Orthorhombic Sb2Ni2Ga2O9 from first principles

The starting structure is that of Bi2Fe2Ga2O9 (Pbam), with Fe replaced by Ni, and Bi replaced by Sb.

VASP relaxed the atoms and the lattice in PBE+U, with PBE PAW potentials (O, Ni_pv, Ga_d, Sb), a 520 eV cutoff, Gaussian smearing of 0.05 eV, U = 6.2 eV on Ni d and 3×3×4 k-points along the computed cell's own vectors. r2SCAN was run once at that geometry, with no U, from the same starting spins. The spins are collinear and spin–orbit coupling is left out, so no moment has an orbital part. An atom's moment is the part within a sphere round it, so the atoms' moments needn't add up to the cell's. In a test, such moments on V to Ni lay typically 0.2 to 0.4 μB from measured ordered moments. In a test, a search of spin orders like the one below ended with antiparallel spins for three in four known antiferromagnets, and with parallel ones for seven in eight ferromagnets.

Computing times, on virtual CPUs of a shared server
Method | k-points | Work | Runs | Total CPU time
PBE+U (VASP) | 3×3×4 | 1 cell of 30 atoms, relaxed | 12 | 10 h
r2SCAN (VASP) | 3×3×4 | 1 cell of 30 atoms, fixed geometry | 1 | 95 min
A total includes any relaxation, mostly from another method's geometry, and further runs for band edges, spin states, other properties or references, whose cells and meshes can differ.

In a metal, r2SCAN tends to overstate moments. The PBE+U formation energy is against the pure elements, each relaxed by the same method but with no U on Ni. It includes the fitted corrections of Wang et al. (2021) that the Materials Project uses: −0.687 eV for each O and −2.541 eV for each Ni. In a test on known compounds, such values lay typically 0.05 eV per atom from measured enthalpies, and over 0.18 in one case of ten. It doesn't show whether the crystal is stable against other compounds.

The crystal is orthorhombic, Pbam (No. 55), with a = 8.136 Å, b = 8.337 Å, c = 6.007 Å. These and the sites are of the conventional cell, and the computed one has 30 atoms.

Element | Site | Position | Spin moment in PBE+U (μB) | Spin moment in r2SCAN (μB)
O | 8i | 0.3738, 0.2800, 0.2376 | 0.00 | 0.07
O | 4g | 0.1555, 0.0626, 0 | −0.08 | 0.07
O | 2d | 0, 1/2, 1/2 | −0.02 | 0.01
O | 4h | 0.1314, 0.0896, 1/2 | −0.11 | −0.02
Ni | 4e | 0, 0, 0.2555 | 1.64 | 1.36
Ga | 4h | 0.3479, 0.1551, 1/2 | 0.01 | 0.01
Sb | 4g | 0.2066, 0.3043, 0 | −0.02 | 0.04

Net spin moment of the 30-atom cell: PBE+U gives 5.57 μB, r2SCAN gives 6.61 μB
Formation energy: PBE+U gives −1.650 eV/atom
Volume: PBE+U gives 13.58 Å³ per atom

In PBE+U the state given has parallel spins, and no gap or one of under 0.1 eV. Its spins started with sizes of 1 μB on Ni. The crystal was first relaxed from a start with parallel spins, and two other patterns of signs were then tried at that geometry. The first state is the one given. The nearest other had antiparallel spins that cancel, and lay 5 meV per atom of Ni above it. So small a difference leaves the true order open. The relaxation kept the symmetry of the atoms and their starting spins. Any distortions of under 0.02 Å were then averaged out. r2SCAN reached another spin state than PBE+U did.